Relaxed structures: Hf5Se4

Films of Hf5Se4 with (110) faces were cut to different thicknesses. Each has the bulk's composition, and bare surfaces. The in-plane lattice was held at the bulk's, and all atoms relaxed.

The (110) surface of Hf5Se4 (I4/m), 7.3 Å film, relaxed in r2SCAN:
9
Lattice="3.516 0 0 -1.758 7.3633 0 0 0 17.8121" pbc="T T F"
Se 1.758 1.588 6.492
Hf 1.758 6.91 6.669
Se 0 4.95 7.264
Hf 0 2.486 8.42
Hf 1.758 0 8.906
Hf 1.758 4.877 9.392
Se 1.758 2.414 10.548
Hf 0 0.453 11.144
Se 0 5.775 11.32

The (110) surface of Hf5Se4 (I4/m), 7.3 Å film, relaxed in PBEsol:
9
Lattice="3.4833 0 0 -1.7416 7.2863 0 0 0 17.8121" pbc="T T F"
Se 1.742 1.586 6.514
Hf 1.742 6.834 6.667
Se 0 4.879 7.277
Hf 0 2.442 8.431
Hf 1.742 0 8.906
Hf 1.742 4.844 9.381
Se 1.742 2.407 10.535
Hf 0 0.452 11.145
Se 0 5.7 11.298

The (110) surface of Hf5Se4 (I4/m), 14.6 Å film, relaxed in r2SCAN:
18
Lattice="3.516 0 0 -1.758 7.3633 0 0 0 25.0983" pbc="T T F"
Se 1.758 1.568 6.489
Hf 1.758 6.886 6.651
Se 0 4.928 7.23
Hf 0 2.459 8.403
Hf 0 7.339 8.903
Hf 1.758 4.883 9.359
Se 1.758 2.39 10.502
Hf 0 0.449 11.29
Se 0 5.716 11.292
Se 0 1.648 13.806
Hf 0 6.914 13.808
Se 1.758 4.974 14.596
Hf 1.758 2.481 15.739
Hf 0 0.024 16.195
Hf 0 4.904 16.696
Se 0 2.435 17.868
Hf 1.758 0.478 18.448
Se 1.758 5.796 18.609

The (110) surface of Hf5Se4 (I4/m), 14.6 Å film, relaxed in PBEsol:
18
Lattice="3.4833 0 0 -1.7416 7.2863 0 0 0 25.0983" pbc="T T F"
Se 1.742 1.567 6.543
Hf 1.742 6.812 6.687
Se 0 4.861 7.282
Hf 0 2.422 8.449
Hf 0 7.269 8.933
Hf 1.742 4.851 9.389
Se 1.742 2.388 10.537
Hf 0 0.453 11.301
Se 0 5.65 11.315
Se 0 1.636 13.783
Hf 0 6.833 13.797
Se 1.742 4.898 14.561
Hf 1.742 2.435 15.709
Hf 0 0.018 16.165
Hf 0 4.865 16.65
Se 0 2.425 17.816
Hf 1.742 0.474 18.411
Se 1.742 5.72 18.555

The (110) surface of Hf5Se4 (I4/m), 21.9 Å film, relaxed in r2SCAN:
27
Lattice="3.516 0 0 -1.758 7.3633 0 0 0 32.3846" pbc="T T F"
Se 1.758 1.583 6.445
Hf 1.758 6.902 6.612
Se 0 4.941 7.185
Hf 0 2.469 8.357
Hf 0 7.354 8.865
Hf 1.758 4.9 9.313
Se 1.758 2.404 10.461
Se 0 5.728 11.247
Hf 0 0.468 11.265
Se 0 1.639 13.793
Hf 0 6.905 13.767
Se 1.758 4.964 14.556
Hf 1.758 2.444 15.729
Hf 0 0 16.192
Hf 0 4.919 16.656
Se 0 2.399 17.829
Hf 1.758 0.459 18.617
Se 1.758 5.724 18.591
Se 1.758 1.636 21.137
Hf 1.758 6.896 21.119
Se 0 4.96 21.924
Hf 0 2.464 23.071
Hf 1.758 0.01 23.52
Hf 1.758 4.894 24.028
Se 1.758 2.423 25.199
Hf 0 0.462 25.772
Se 0 5.78 25.939

The (110) surface of Hf5Se4 (I4/m), 21.9 Å film, relaxed in PBEsol:
27
Lattice="3.4833 0 0 -1.7416 7.2863 0 0 0 32.3846" pbc="T T F"
Se 1.742 1.592 6.539
Hf 1.742 6.839 6.69
Se 0 4.884 7.279
Hf 0 2.442 8.442
Hf 1.742 0.006 8.934
Hf 1.742 4.877 9.385
Se 1.742 2.412 10.535
Hf 0 0.479 11.31
Se 0 5.67 11.313
Se 0 1.636 13.801
Hf 0 6.832 13.798
Se 1.742 4.894 14.56
Hf 1.742 2.41 15.733
Hf 0 0 16.192
Hf 0 4.877 16.652
Se 0 2.392 17.824
Hf 1.742 0.454 18.587
Se 1.742 5.651 18.584
Se 1.742 1.617 21.072
Hf 1.742 6.807 21.074
Se 0 4.874 21.85
Hf 0 2.409 23
Hf 0 7.28 23.45
Hf 1.742 4.844 23.943
Se 1.742 2.402 25.106
Hf 0 0.448 25.695
Se 0 5.694 25.846
